Hexagonal TiRuGe from first principles

TiRuGe was built from TiIrGe (P63/mmc) by replacing Ir by Ru.

Method
Structure relaxed by r2SCAN in our DFT code. Relaxed separately: PBEsol (our DFT code).

Computing times, on virtual CPUs of a shared AMD EPYC server
Method | k-points | One run
r2SCAN (our DFT code) | 10×10×7 | 26 s on 1 CPU
PBEsol (our DFT code) | 10×10×7 | 20 s on 1 CPU
r2SCAN+D3(BJ)+SOC (our DFT code) | 10×10×7 | 51 s on 1 CPU
SCAN+rVV10 (VASP) | 10×10×7 | not given
HSE06 (our DFT code) | 8×8×6 | 42 s on 4 CPUs
One run is the wall time to compute the 6-atom cell from scratch, at fixed geometry with those k-points, plus any analysis of its bands, orbitals and charges, which differs between methods.

A machine-learned potential finds that this structure, once disturbed, distorts and gains at least 18 meV per atom. The plasma energy is the unscreened one, from the bands' slopes on the Fermi surface, which was sampled on a fine grid of its own, and not on the k-mesh. It is not the plasmon's energy, which is shifted by transitions between bands. Among metals that have been measured, Drude fits to optical data mostly come within 10% of such values for simple and noble metals. They are up to about 40% lower for transition metals and their compounds, and lower still for strongly correlated ones. The mean over directions is a root mean square. The product ρλ of resistivity and mean free path follows from the Fermi surface alone, which was sampled on a fine grid of its own, and not on the k-mesh. It assumes one mean free path λ for all electrons, and gives neither ρ nor λ by itself. The smaller it is, the less resistivity a thin film's or wire's surfaces add. As a guide to real films it is rough: among metals that have been measured, fits to resistivity against thickness match it for some, and are larger for most, at times tenfold. The mean over directions is a harmonic one, and can be far from the value in any one direction: here the values in the basal plane and along c differ by a factor of up to 2.1.

Structure
The crystal is hexagonal (P63/mmc). Its primitive cell in JSON:
{"lattice_angstrom": [[4.3421, 0.0, 0.0], [-2.1711, 3.7604, 0.0], [0.0, 0.0, 5.3185]], "species": ["Ti", "Ti", "Ge", "Ge", "Ru", "Ru"], "fractional": [[0.0, 0.0, 0.0], [0.0, 0.0, 0.5], [0.3333, 0.6667, 0.75], [0.6667, 0.3333, 0.25], [0.3333, 0.6667, 0.25], [0.6667, 0.3333, 0.75]]}

Stability
At 0 K, PBEsol finds it unstable, with imaginary vibration at the zone centre (down to 45i cm⁻¹).

Properties
Method | Formation energy (eV/atom) | Volume per atom (Å³) | Drude plasma energy (mean over directions), in eV | Resistivity times mean free path, ρλ (mean over directions), in 10⁻¹⁶ Ω m²
r2SCAN | −0.585 | 14.47 | 5.49 | 8.87
PBEsol | −0.595 | 14.22 | 5.45 | 8.75

It has no band gap in r2SCAN, and the states at the Fermi level are mainly Ti d and Ru d. It has none in HSE06 either.